Computed properties of CsRbTeBr6 (F-43m)

CsRbTeBr6 was modelled from Rb2TeCl6 (Fm-3m) by replacing Cl by Br, then replacing 50% of the Rb by Cs in an ordered pattern.

Method
VASP relaxed the cell in PBE, with PBE PAW potentials (Br, Rb_sv, Te, Cs_sv), a 450 eV cutoff, Gaussian smearing of 0.02 eV. That geometry also served for the hybrid HSE06@PBE (GPAW). A copy was also relaxed with the machine-learned potential PET-OMAD-S.

Computing times, on virtual CPUs of a shared server
Method | k-points | One run
PBE (VASP) | 4×4×4 | not given
SCAN (GPAW) | 4×4×4 | 2.5 min on 2 CPUs
HSE06@PBE (GPAW) | 2×2×2 | 81 s on 2 CPUs
PET-OMAD-S | n/a | under 1 s on 1 CPU
One run is the wall time to compute the 9-atom cell from scratch, at fixed geometry with those k-points, plus any analysis of its bands, orbitals and charges, which differs between methods.

Spin-orbit coupling is left out of the properties listed below, though the crystal holds Te. The formation energy's elemental references include the Br2 molecule.

Structure
The crystal is cubic (F-43m). Its primitive cell in POSCAR format:
CsRbTeBr6
1.0
0 5.6054 5.6054
5.6054 0 5.6054
5.6054 5.6054 0
Br Cs Rb Te
6 1 1 1
Direct
0.7558 0.7558 0.2442
0.7558 0.2442 0.7558
0.2442 0.7558 0.2442
0.2442 0.2442 0.7558
0.2442 0.7558 0.7558
0.7558 0.2442 0.2442
0.75 0.75 0.75
0.25 0.25 0.25
0 0 0

Properties
Band gap (eV): PBE gives 2.11, HSE06@PBE gives 2.75
Formation energy (eV/atom): PBE gives −1.175, PET-OMAD-S gives −1.204
Volume per atom (Å³): PBE gives 39.14, PET-OMAD-S gives 34.88
Bulk modulus (GPa): PBE gives 8, PET-OMAD-S gives 12

In PBE the gap is indirect; the valence edge is mainly Br p; the conduction edge is mainly Te p and Br p.

Stability
At 0 K, PBE finds a vibration that is very soft or unstable, though local-orbital PBEsol in the program SIESTA finds no imaginary vibration at the zone centre.